BaSrTiMnO6 (Pmmm)

This crystal was built from Sr2TiCoO6 (P4/mmm; itself made from SrCoO3 by substitution) by replacing Co by Mn, then replacing 50% of the Sr by Ba in an ordered pattern.

We optimised the atoms and lattice with plane-wave PBEsol in VASP, keeping the symmetry. We then ran rSCAN (VASP) on the result. For comparison we relaxed it with the machine-learned potential MACE-MPA-0.

Computing times, on virtual CPUs of a shared server
Method | k-points | One run
PBEsol (VASP) | 6×6×8 | 2.6 min on 6 CPUs
rSCAN (VASP) | 6×6×8 | 4.7 min on 8 CPUs
MACE-MPA-0 | n/a | under 1 s on 1 CPU
One run is the wall time to compute the 10-atom cell from scratch, at fixed geometry with those k-points, plus any analysis of its bands, orbitals and charges, which differs between methods.

The formation energy's elemental references include antiferromagnetic fcc Mn. The spins were started parallel, and another order may lie lower.

Property | Method and value
Band gap (eV) | PBEsol gives 0.00, rSCAN gives 0.24
Formation energy (eV/atom) | PBEsol gives −2.787
Spin moment per atom (μB) | PBEsol gives 0.30, rSCAN gives 0.30
Volume per atom (Å³) | PBEsol gives 11.75, MACE-MPA-0 gives 12.42
Bulk modulus (GPa) | MACE-MPA-0 gives 146

It has no band gap in PBEsol, and the states at the Fermi level are mainly Mn d and O p.

At 0 K, MACE-MPA-0 finds it unstable, with imaginary vibration at the zone centre (down to 96i cm⁻¹). Its PBEsol energy of mixing from Sr2TiMnO6 and Ba2TiMnO6 in the P4/mmm structure is +5 meV/atom.

{"space_group": "Pmmm (No. 47)", "abc_angstrom": [3.907, 5.476, 5.491], "angles": [90, 90, 90], "sites": [["O", "4v", 0.5, 0.2412, 0.2508], ["O", "1g", 0, 0.5, 0.5], ["O", "1a", 0, 0, 0], ["Ti", "1h", 0.5, 0.5, 0.5], ["Mn", "1b", 0.5, 0, 0], ["Ba", "1e", 0, 0.5, 0], ["Sr", "1c", 0, 0, 0.5]]}